Relaxed structures: Pb2InVO6

In Pb2InVO6, every V atom was replaced by P, Nb or Ta. Each began in the structure of Pb2InVO6, and the atoms and the lattice relaxed within its symmetry.

Pb2InNbO6 (Pmm2), held on the lattice of Pb2InVO6, relaxed in rev-vdW-DF2 (VASP):
{"group": "Pmm2", "cell": {"a": 3.785, "b": 7.611, "c": 5.104}, "sites": [["In", "1c", 0.5, 0, 0.38], ["Nb", "1d", 0.5, 0.5, 0.3951], ["O", "1a", 0, 0, 0.5495], ["O", "1b", 0, 0.5, 0.4976], ["O", "1c", 0.5, 0, 0.9801], ["O", "1d", 0.5, 0.5, 0.0405], ["O", "2h", 0.5, 0.2638, 0.5365], ["Pb", "2g", 0, 0.2301, 0.852]]}
